Relaxed structures: Mo3Ga

In Mo3Ga, every Ga atom was replaced by Al, Ge or Ag. Each began in the structure of Mo3Ga, and the atoms and the lattice relaxed within its symmetry.

Mo3Ga (Pm-3n), relaxed in BLYP (VASP):
{"group": "Pm-3n", "cell": {"a": 5.039}, "sites": [["Ga", "2a", 0, 0, 0], ["Mo", "6c", 0, 0.5, 0.25]]}

Mo3Al (Pm-3n), relaxed in BLYP (VASP):
{"group": "Pm-3n", "cell": {"a": 5.032}, "sites": [["Al", "2a", 0, 0, 0], ["Mo", "6c", 0, 0.5, 0.25]]}

Mo3Ge (Pm-3n), relaxed in BLYP (VASP):
{"group": "Pm-3n", "cell": {"a": 5.037}, "sites": [["Ge", "2a", 0, 0, 0], ["Mo", "6c", 0, 0.5, 0.25]]}

Mo3Ag (Pm-3n), relaxed in BLYP (VASP):
{"group": "Pm-3n", "cell": {"a": 5.124}, "sites": [["Ag", "2a", 0, 0, 0], ["Mo", "6c", 0, 0.5, 0.25]]}

Mo3Al (Pm-3n), held on the lattice of Mo3Ga, relaxed in PBEsol (our DFT code):
{"group": "Pm-3n", "cell": {"a": 4.912}, "sites": [["Al", "2a", 0, 0, 0], ["Mo", "6c", 0, 0.5, 0.25]]}

Mo3Al (Pm-3n), held on the lattice of Mo3Ga, relaxed in BLYP (VASP):
{"group": "Pm-3n", "cell": {"a": 5.039}, "sites": [["Al", "2a", 0, 0, 0], ["Mo", "6c", 0, 0.5, 0.25]]}
